Monoclinic MgWO4 from first principles

The starting structure is a calculated one from the Alexandria database (agm002173391).

The geometry is from r2SCAN+rVV10 (our DFT code, 500 eV cutoff) under symmetry constraints. Single-point runs followed with G0W0@HSE06 (VASP). Values from rVV10 (our DFT code) follow a separate relaxation.

Computing times, on virtual CPUs of a shared AMD EPYC server
Method | k-points | One run
r2SCAN+rVV10 (our DFT code) | 5×5×6 | 43 s on 1 CPU
r2SCAN+rVV10 (VASP) | 5×5×6 | not given
rVV10 (our DFT code) | 5×5×6 | 25 s on 1 CPU
r2SCAN (VASP) | 5×5×6 | not given
TASK (VASP) | 5×5×6 | not given
HSE06 (our DFT code) | 3×3×4 | 48 s on 1 CPU
HSE12 (our DFT code) | 3×3×4 | 47 s on 1 CPU
G0W0@HSE06 (VASP) | 3×3×3 | not given
evGW0@r2SCAN (VASP) | 3×3×3 | not given
One run is the wall time to compute the 12-atom cell from scratch, at fixed geometry with those k-points, plus any analysis of its bands, orbitals and charges, which differs between methods.

The G0W0@HSE06 gap is rough, as its basis and k-mesh aren't fully converged. Spin-orbit coupling is left out of the properties listed below, though the crystal holds W.

{"space_group": "C2/c (No. 15)", "abc_angstrom": [6.269, 12.003, 4.829], "angles": [90, 129.64, 90], "sites": [["O", "8f", 0.2202, 0.3173, 0.2383], ["O", "8f", 0.2604, 0.0413, 0.273], ["Mg", "4e", 0, 0.0942, 0.75], ["W", "4e", 0, 0.4035, 0.25]]}

Mg has 6 O at 2.02 to 2.26 Å; W has 6 O at 1.75 to 2.28 Å.

At 0 K, r2SCAN+rVV10 finds no imaginary vibration at the zone centre.

Band gap (eV): r2SCAN+rVV10 gives 4.23, G0W0@HSE06 gives 6.32, rVV10 gives 3.55
Formation energy (eV/atom): r2SCAN+rVV10 gives −2.616, rVV10 gives −2.576
Volume per atom (Å³): r2SCAN+rVV10 gives 11.66, rVV10 gives 12.13
Bulk modulus (GPa): rVV10 gives 62
Harmonic-mean electron mass (m_e): r2SCAN+rVV10 gives 2.105, rVV10 gives 2.190
Shear modulus (GPa): rVV10 gives 42

In r2SCAN+rVV10 the gap is direct; the valence edge is mainly O p; the conduction edge is mainly W d and O p. The self-consistent evGW0@r2SCAN in the program VASP gives a band gap of 6.35 eV.

A sample of this composition has been made, with a cell that fits P2/c (Ruiz-Fuertes et al., 2010).